Computed properties of Mg4CdHgZn2S8 (Cm)

This crystal was derived from Mg2CdZnTe4 (Pm; itself made from CdTe by substitution) by replacing Te by S, then replacing 50% of the Cd by Hg in an ordered pattern.

Structure relaxed by PBEsol in the program VASP. Also run on that structure: the hybrid HSE06@PBE (GPAW). Relaxed separately: the machine-learned potential PET-MAD-S 1.6.

Computing times, on virtual CPUs of a shared server
Method | k-points | One run
PBEsol (VASP) | 4×4×4 | not given
HSE06@PBE (GPAW) | 2×2×2 | 4.1 min on 4 CPUs
PET-MAD-S 1.6 | n/a | under 1 s on 1 CPU
One run is the wall time to compute the 16-atom cell from scratch, at fixed geometry with those k-points, plus any analysis of its bands, orbitals and charges, which differs between methods.

Spin-orbit coupling is left out of the properties listed below, though the crystal holds Hg. The formation energy's elemental references include the S8 molecule.

Monoclinic, Cm (No. 8), with a = 13.746 Å, b = 7.946 Å, c = 7.942 Å, β = 124.8°
Mg 2a (0.5009, 0, 0.001), 2a (0.0015, 0, 0.001), 4b (0.2507, 0.250, 0.498)
Zn 4b (0.2492, 0.249, 0.001)
Hg 2a (0.9988, 0, 0.493)
Cd 2a (0.4987, 0, 0.497)
S 4b (0.1360, 0.252, 0.644), 2a (0.8631, 0, 0.106), 2a (0.3649, 0, 0.110), 2a (0.8715, 0, 0.630), 2a (0.3721, 0, 0.630), 4b (0.1284, 0.250, 0.123)

Property | Method and value
Band gap (eV) | PBEsol gives 1.56, HSE06@PBE gives 2.69
Formation energy (eV/atom) | PBEsol gives −0.995, PET-MAD-S 1.6 gives −1.211
Volume per atom (Å³) | PBEsol gives 22.26, PET-MAD-S 1.6 gives 22.58
Bulk modulus (GPa) | PET-MAD-S 1.6 gives 62

In PBEsol the gap is direct in this ordered cell; the valence edge is mainly S p; the conduction edge is mainly S s and Hg s.

At 0 K, PET-MAD-S 1.6 finds no imaginary vibration at the zone centre.